Relaxed structures: AgAlSeTe

In AgAlSeTe, a fraction x of the Al atoms was replaced by Ga. Every composition used one cell of 16 atoms with 4 of these sites, and the atoms and the lattice relaxed.

AgAlSeTe (C2), relaxed in PBEsol (VASP):
{"group": "C2", "cell": {"a": 8.646, "b": 11.518, "c": 6.044, "beta": 134.33}, "sites": [["Ag", "2a", 0, 0.6373, 0], ["Ag", "2b", 0, 0.8628, 0.5], ["Al", "2a", 0, 0.134, 0], ["Al", "2b", 0, 0.3659, 0.5], ["Se", "4c", 0.2171, 0.25, 0.9671], ["Te", "4c", 0.2499, 0.5, 0.5132]]}

Ag2AlGaSe2Te2 (C2), relaxed in PBEsol (VASP):
{"group": "C2", "cell": {"a": 8.637, "b": 11.544, "c": 6.036, "beta": 134.26}, "sites": [["Ag", "2a", 0, 0.6366, 0], ["Ag", "2b", 0, 0.8599, 0.5], ["Al", "2a", 0, 0.1348, 0], ["Ga", "2b", 0, 0.3697, 0.5], ["Se", "4c", 0.2184, 0.2492, 0.9674], ["Te", "4c", 0.2476, 0.0003, 0.4871]]}

AgGaSeTe (C2), relaxed in PBEsol (VASP):
{"group": "C2", "cell": {"a": 8.634, "b": 11.575, "c": 6.025, "beta": 134.21}, "sites": [["Ag", "2a", 0, 0.6391, 0], ["Ag", "2b", 0, 0.861, 0.5], ["Ga", "2a", 0, 0.1312, 0], ["Ga", "2b", 0, 0.3687, 0.5], ["Se", "4c", 0.2197, 0.25, 0.9698], ["Te", "4c", 0.25, 0.5, 0.5083]]}
